Relaxed structures: Sr4MgZnN4

One point defect at a time was put into Sr4MgZnN4: N vacancy (next to 1 Mg); Sr vacancy (site 2 of 2). The perfect cell has 30 atoms. Its lattice was held, and the atoms relaxed.

Sr4MgZnN4 (Cmmm), relaxed in PBEsol (Quantum ESPRESSO):
{"group": "Cmmm", "cell": {"a": 5.382, "b": 13.159, "c": 5.378}, "sites": [["Mg", "2a", 0, 0, 0], ["N", "4i", 0, 0.1482, 0], ["N", "4j", 0, 0.3607, 0.5], ["Sr", "4i", 0, 0.3391, 0], ["Sr", "4j", 0, 0.1641, 0.5], ["Zn", "2c", 0, 0.5, 0.5]]}

A neutral N vacancy (next to 1 Mg) in Sr4MgZnN4 (Cmmm), 30-atom cell, relaxed in r2SCAN (VASP):
29
Lattice="-0.0033 -7.6945 0 -5.77 1.9212 6.6267 -5.77 1.9212 -6.6267" pbc="T T T"
N -5.781 -1.916 -4.752
N -5.808 1.876 -4.643
Sr -1.926 -5.772 -2.17
Sr -5.639 -2.037 -2.166
Sr -5.662 -5.681 -2.128
Sr -1.924 -1.924 -2.121
N -7.696 -3.85 -1.875
N -3.846 -3.85 -1.937
N -3.897 -0.006 -1.842
Mg -0.029 -7.626 0.027
Zn -7.696 -3.85 -0.014
Mg -3.823 -3.917 0.027
Zn -11.521 -0.034 0.015
Mg -7.694 -0.003 0.027
Zn -3.868 0.028 0.015
N -7.696 -3.85 1.845
N -3.837 -0.012 1.875
N -3.811 -3.804 1.983
Sr -1.924 -1.924 2.032
N -7.694 -0.003 1.981
Sr -9.569 -1.925 2.079
Sr -5.765 -1.923 2.14
Sr -9.624 1.917 2.14
Sr -5.82 1.918 2.079
Sr -1.926 -5.772 2.166
Sr -3.96 -3.942 4.499
Sr -3.98 0.109 4.461
N -5.773 1.922 4.689
N -5.722 -1.922 4.785

A neutral N vacancy (next to 1 Mg) in Sr4MgZnN4 (Cmmm), 30-atom cell, relaxed in PBEsol (Quantum ESPRESSO):
29
Lattice="-0.0032 -7.6088 0 -5.7058 1.8998 6.5793 -5.7058 1.8998 -6.5793" pbc="T T T"
Mg -5.732 -5.653 -6.55
N -5.717 -1.894 -4.718
N -5.744 1.856 -4.583
Sr -1.905 -5.707 -2.16
Sr -5.578 -2.012 -2.161
Sr -5.601 -5.619 -2.108
Sr -1.903 -1.903 -2.103
N -7.61 -3.808 -1.869
N -3.807 -3.807 -1.945
N -3.855 -0.005 -1.839
Mg -3.782 -3.862 0.029
Zn -7.61 -3.808 -0.016
Zn -11.39 -0.025 0.01
Mg -7.609 -0.003 0.027
Zn -3.827 0.019 0.01
N -7.61 -3.808 1.836
N -3.794 -0.012 1.862
N -3.767 -3.762 1.996
Sr -1.903 -1.903 2.021
N -7.609 -0.003 1.99
Sr -9.465 -1.904 2.062
Sr -5.703 -1.901 2.129
Sr -9.514 1.895 2.129
Sr -5.752 1.898 2.062
Sr -1.905 -5.707 2.153
Sr -3.933 0.106 4.418
Sr -3.914 -3.896 4.471
N -5.708 -5.708 4.635
N -5.657 -1.901 4.741

A neutral Sr vacancy (site 2 of 2) in Sr4MgZnN4 (Cmmm), 30-atom cell, spin-polarized, relaxed in r2SCAN (VASP):
29
Lattice="-0.0033 -7.6945 0 -5.77 1.9212 6.6267 -5.77 1.9212 -6.6267" pbc="T T T"
Mg -5.795 1.822 -6.573
N -5.626 -2.042 -4.885
N -5.601 -5.607 -4.65
Sr -5.901 -1.809 -2.296
Sr -9.487 1.802 -2.296
Sr -1.926 -5.772 -2.165
Sr -9.576 -1.91 -2.133
Sr -5.813 1.904 -2.133
Sr -1.924 -1.924 -2.039
N -7.696 -3.85 -1.918
N -3.814 -3.861 -1.88
N -3.865 -0.001 -1.909
N -7.694 -0.003 -1.74
Zn -7.696 -3.85 -0.07
Zn -3.902 0.01 -0.073
Mg -3.823 -3.75 0.054
Mg -7.694 -0.003 0.161
N -3.993 0.115 1.741
N -7.696 -3.85 1.773
N -4.021 -4.015 1.977
Sr -1.926 -5.772 2.111
N -7.694 -0.003 2.094
Sr -9.565 -1.92 2.184
Sr -5.746 -1.922 2.165
Sr -9.643 1.915 2.165
Sr -5.824 1.914 2.184
N -5.754 -1.927 4.718
N -5.805 1.934 4.747
Zn -5.717 -1.938 6.554

A neutral Sr vacancy (site 2 of 2) in Sr4MgZnN4 (Cmmm), 30-atom cell, spin-polarized, relaxed in PBEsol (Quantum ESPRESSO) (doubtful):
29
Lattice="-0.0032 -7.6088 0 -5.7058 1.8998 6.5793 -5.7058 1.8998 -6.5793" pbc="T T T"
Mg -5.743 1.798 -6.506
N -5.552 -2.018 -4.841
N -5.519 -5.535 -4.591
Sr -3.854 0.008 -4.433
Sr -5.829 -1.795 -2.289
Sr -9.389 1.789 -2.289
Sr -1.905 -5.707 -2.157
Sr -9.468 -1.89 -2.131
Sr -5.749 1.884 -2.131
Sr -1.903 -1.903 -2.025
N -7.61 -3.808 -1.904
N -3.764 -3.811 -1.877
N -3.821 0 -1.896
N -7.609 -0.003 -1.755
Zn -7.61 -3.808 -0.067
Zn -11.353 -0.019 -0.065
Zn -3.864 0.013 -0.065
Mg -3.768 -3.705 0.073
Mg -7.609 -0.003 0.152
N -3.96 0.112 1.738
N -7.61 -3.808 1.766
N -3.996 -3.98 1.989
Sr -1.905 -5.707 2.089
Sr -5.657 -1.914 2.147
N -7.609 -0.003 2.093
Sr -9.462 -1.898 2.159
Sr -5.756 1.892 2.159
N -5.69 -1.906 4.683
N -5.748 1.905 4.702
